Relaxed structures: Bi2Te3

The crystal structure of Bi2Te3 was changed from R-3m to R3m or C2/m. The composition was held, and the atoms and the lattice relaxed within each structure's symmetry.

Bi2Te3 (R-3m), relaxed in optB88-vdW (CP2K):
{"group": "R-3m", "cell": {"a": 4.497, "c": 31.377}, "sites": [["Bi", "6c", 0, 0, 0.3992], ["Te", "3a", 0, 0, 0], ["Te", "6c", 0, 0, 0.2115]]}

Bi2Te3 (R3m), relaxed in r2SCAN+D3(BJ) (our DFT code):
{"group": "R3m", "cell": {"a": 4.372, "c": 32.039}, "sites": [["Bi", "3a", 0, 0, 0.1293], ["Bi", "3a", 0, 0, 0.9991], ["Te", "3a", 0, 0, 0.279], ["Te", "3a", 0, 0, 0.5163], ["Te", "3a", 0, 0, 0.7311]]}

Bi2Te3 (R3m), relaxed in rVV10 (our DFT code):
{"group": "R3m", "cell": {"a": 4.46, "c": 31.87}, "sites": [["Bi", "3a", 0, 0, 0.1306], ["Bi", "3a", 0, 0, 0.9977], ["Te", "3a", 0, 0, 0.2764], ["Te", "3a", 0, 0, 0.5189], ["Te", "3a", 0, 0, 0.7312]]}

Bi2Te3 (R3m), relaxed in optB88-vdW (CP2K):
{"group": "R3m", "cell": {"a": 4.465, "c": 32.332}, "sites": [["Bi", "3a", 0, 0, 0.1299], ["Bi", "3a", 0, 0, 0.9985], ["Te", "3a", 0, 0, 0.2773], ["Te", "3a", 0, 0, 0.518], ["Te", "3a", 0, 0, 0.7311]]}

Bi2Te3 (C2/m), unstable to distortion according to a learned potential, relaxed in r2SCAN+D3(BJ) (our DFT code):
{"group": "C2/m", "cell": {"a": 15.73, "b": 4.321, "c": 10.241, "beta": 94.56}, "sites": [["Bi", "4i", 0.022, 0, 0.2887], ["Bi", "4i", 0.2323, 0, 0.6928], ["Te", "4i", 0.0716, 0.5, 0.8614], ["Te", "4i", 0.1358, 0.5, 0.4952], ["Te", "4i", 0.1733, 0, 0.1373]]}

Bi2Te3 (C2/m), unstable to distortion according to a learned potential, relaxed in rVV10 (our DFT code):
{"group": "C2/m", "cell": {"a": 15.982, "b": 4.422, "c": 10.155, "beta": 94.71}, "sites": [["Bi", "4i", 0.0225, 0, 0.2867], ["Bi", "4i", 0.2312, 0, 0.6979], ["Te", "4i", 0.0722, 0.5, 0.8683], ["Te", "4i", 0.1349, 0.5, 0.495], ["Te", "4i", 0.174, 0, 0.1284]]}
